Computed properties of V3CrPt4 (I4/mmm)

This crystal was derived from VPt (P4/mmm) by replacing 25% of the V by Cr in an ordered pattern.

Structure relaxed by PBEsol in the program VASP. Relaxed separately: the machine-learned potential PET-OMat-S and LDA (our DFT code).

Computing times, on virtual CPUs of a shared AMD EPYC server
Method | k-points | One run
PBEsol (VASP) | 9×9×9 | not given
LDA (our DFT code) | 9×9×9 | 87 s on 1 CPU
r2SCAN (our DFT code) | 9×9×9 | 82 s on 1 CPU
RPA@PBEsol (VASP) | n/a | not given
PET-OMat-S | n/a | under 1 s on 1 CPU
PBEsol+DMFT (w2dynamics) | 10×10×10 | not given
One run is the wall time to compute the 8-atom cell from scratch, at fixed geometry with those k-points, plus any analysis of its bands, orbitals and charges, which differs between methods. The RPA's time for a cell covers about twenty starts of its program, on the primitive cell and several k-meshes, which count as one run. DMFT's k-points and times are for primitive cells, which can have fewer atoms, and one run covers its bands and all the iterations of its loop.

The density of states is a broadened average over interpolated bands, and can be 20% or more from the value at the Fermi level itself. The spins were started parallel, and another order may lie lower.

Formation energy (eV/atom): PET-OMat-S gives −0.476, LDA gives −0.489
Spin moment per atom (μB): LDA gives 0.07
Volume per atom (Å³): PET-OMat-S gives 14.22, LDA gives 13.34
Bulk modulus (GPa): PET-OMat-S gives 212
Density of states within 0.4 eV of E_F (states/eV per atom): LDA gives 0.84

r2SCAN-L in the program VASP has no result, as it failed a test of convergence. The hybrid HSE06 in our DFT code has no result, as its electronic state failed the program's own checks. Dynamical mean-field theory (PBEsol+DMFT in w2dynamics; U = 4.5 eV and J = 0.7 eV on Cr d; U = 4.9 eV and J = 0.64 eV on V d) describes the paramagnet at 600 K. Such results depend on U and J. The paramagnet is a metal whose quasiparticles are damped, so its mass enhancement is rough. It has a mass enhancement of 1.7 and unscreened d moments of up to 1.2 μB.

At 0 K, r2SCAN in our DFT code finds no imaginary vibration at the zone centre. Its PBEsol energy of mixing from VPt and CrPt in the P4/mmm structure is −18 meV/atom. The RPA's numerical error is about 5 meV per atom in a crystal with a clear gap and 15 in one without (40 in a magnetic metal), or at times three times that, so it doesn't resolve smaller differences. Its formation energies count from magnetic elements whose own energies can be 0.1 to 0.2 eV per atom off. In RPA@PBEsol (VASP), at the PBEsol geometry and so with some strain energy, this crystal's formation energy from the elements is −0.513 eV/atom, and its energy of mixing from VPt and CrPt in the P4/mmm structure is 2.0 meV/atom.

{"space_group": "I4/mmm (No. 139)", "abc_angstrom": [5.329, 5.329, 7.702], "angles": [90, 90, 90], "sites": [["Cr", "2a", 0, 0, 0], ["V", "4c", 0, 0.5, 0], ["V", "2b", 0, 0, 0.5], ["Pt", "8f", 0.25, 0.25, 0.25]]}